CuAlOSe (R3m)

The starting structure is that of CuAlO2 (R-3m), with 1/2 of the O replaced by Se in one ordered arrangement.

Method
We optimised the atoms and lattice with plane-wave PBE in VASP, keeping the symmetry. For comparison we relaxed it with the machine-learned potential SevenNet-0.

Computing times, on virtual CPUs of a shared server
Method | k-points | One run
PBE (VASP) | 13×13×13 | 5.1 min on 1 CPU
SevenNet-0 | n/a | under 1 s on 1 CPU
One run is the wall time to compute the 4-atom cell from scratch, at fixed geometry with those k-points, plus any analysis of its bands, orbitals and charges, which differs between methods.

A machine-learned potential finds that this structure, once disturbed, distorts and gains at least 116 meV per atom. The density of states is a broadened average over interpolated bands, and can be 20% or more from the value at the Fermi level itself.

Structure
The crystal is trigonal (R3m). Its primitive cell in extended XYZ format, in Å:
4
Lattice="3.3387 0 0 -1.6694 -2.8914 0 0 1.9276 -6.5262" pbc="T T T"
O 1.669 -0.964 -4.409
Al 1.669 0.964 -3.565
Cu 1.669 -0.964 -6.302
Se 0 0 -2.04

Stability
At 0 K, SevenNet-0 finds it unstable, with imaginary vibration in a supercell of 64 atoms (down to 40i cm⁻¹).

Properties
Property | Method and value
Formation energy (eV/atom) | PBE gives −0.926, SevenNet-0 gives −0.976
Volume per atom (Å³) | PBE gives 15.75, SevenNet-0 gives 15.03
Bulk modulus (GPa) | SevenNet-0 gives 92
Density of states at E_F (states/eV per atom) | PBE gives 0.14

It has no band gap in PBE.